Relaxed structures: BiSb

The crystal structure of BiSb was changed from P2/m to zinc blende, rocksalt, NiAs type or wurtzite. The composition was held, and the atoms and the lattice relaxed within each structure's symmetry.

BiSb (P2/m), relaxed in PBE+D4 (VASP):
{"group": "P2/m", "cell": {"a": 4.571, "b": 13.303, "c": 6.414, "beta": 93.38}, "sites": [["Bi", "2m", 0.0259, 0, 0.2391], ["Bi", "4o", 0.4695, 0.1742, 0.2617], ["Sb", "2n", 0.4689, 0.5, 0.2703], ["Sb", "4o", 0.0261, 0.341, 0.2295]]}

BiSb (P2/m), relaxed in MS2 (VASP):
{"group": "P2/m", "cell": {"a": 4.544, "b": 13.268, "c": 6.392, "beta": 92.98}, "sites": [["Bi", "2m", 0.0252, 0, 0.239], ["Bi", "4o", 0.4715, 0.174, 0.2616], ["Sb", "2n", 0.4705, 0.5, 0.27], ["Sb", "4o", 0.0257, 0.3409, 0.2296]]}

BiSb (F-43m), unstable to distortion according to a learned potential, relaxed in PBEsol (GPAW):
{"group": "F-43m", "cell": {"a": 7.014}, "sites": [["Bi", "4a", 0, 0, 0], ["Sb", "4d", 0.25, 0.25, 0.75]]}

BiSb (F-43m), unstable to distortion according to a learned potential, relaxed in PBE+D4 (VASP):
{"group": "F-43m", "cell": {"a": 7.03}, "sites": [["Bi", "4a", 0, 0, 0], ["Sb", "4d", 0.25, 0.25, 0.75]]}

BiSb (F-43m), unstable to distortion according to a learned potential, relaxed in MS2 (VASP):
{"group": "F-43m", "cell": {"a": 7.014}, "sites": [["Bi", "4a", 0, 0, 0], ["Sb", "4d", 0.25, 0.25, 0.75]]}

BiSb (Fm-3m), unstable to distortion according to a learned potential, relaxed in PBEsol (GPAW):
{"group": "Fm-3m", "cell": {"a": 6.285}, "sites": [["Bi", "4a", 0, 0, 0], ["Sb", "4b", 0, 0, 0.5]]}

BiSb (Fm-3m), unstable to distortion according to a learned potential, relaxed in PBE+D4 (VASP):
{"group": "Fm-3m", "cell": {"a": 6.296}, "sites": [["Bi", "4a", 0, 0, 0], ["Sb", "4b", 0, 0, 0.5]]}

BiSb (Fm-3m), unstable to distortion according to a learned potential, relaxed in MS2 (VASP):
{"group": "Fm-3m", "cell": {"a": 6.277}, "sites": [["Bi", "4a", 0, 0, 0], ["Sb", "4b", 0, 0, 0.5]]}

BiSb (P63/mmc), unstable to distortion according to a learned potential, relaxed in PBEsol (GPAW):
{"group": "P6_3/mmc", "cell": {"a": 4.338, "c": 7.729}, "sites": [["Bi", "2a", 0, 0, 0], ["Sb", "2c", "1/3", "2/3", 0.25]]}

BiSb (P63/mmc), unstable to distortion according to a learned potential, relaxed in PBE+D4 (VASP):
{"group": "P6_3/mmc", "cell": {"a": 4.332, "c": 7.78}, "sites": [["Bi", "2a", 0, 0, 0], ["Sb", "2c", "1/3", "2/3", 0.25]]}

BiSb (P63/mmc), unstable to distortion according to a learned potential, relaxed in MS2 (VASP):
{"group": "P6_3/mmc", "cell": {"a": 4.325, "c": 7.74}, "sites": [["Bi", "2a", 0, 0, 0], ["Sb", "2c", "1/3", "2/3", 0.25]]}

BiSb (P63mc), unstable to distortion according to a learned potential, relaxed in PBEsol (GPAW):
{"group": "P6_3mc", "cell": {"a": 5.286, "c": 6.62}, "sites": [["Bi", "2b", "1/3", "2/3", 0.9648], ["Sb", "2b", "1/3", "2/3", 0.4112]]}

BiSb (P63mc), unstable to distortion according to a learned potential, relaxed in PBE+D4 (VASP):
{"group": "P6_3mc", "cell": {"a": 5.297, "c": 6.655}, "sites": [["Bi", "2b", "1/3", "2/3", 0.9649], ["Sb", "2b", "1/3", "2/3", 0.4111]]}

BiSb (P63mc), unstable to distortion according to a learned potential, relaxed in MS2 (VASP):
{"group": "P6_3mc", "cell": {"a": 5.288, "c": 6.58}, "sites": [["Bi", "2b", "1/3", "2/3", 0.9629], ["Sb", "2b", "1/3", "2/3", 0.4131]]}
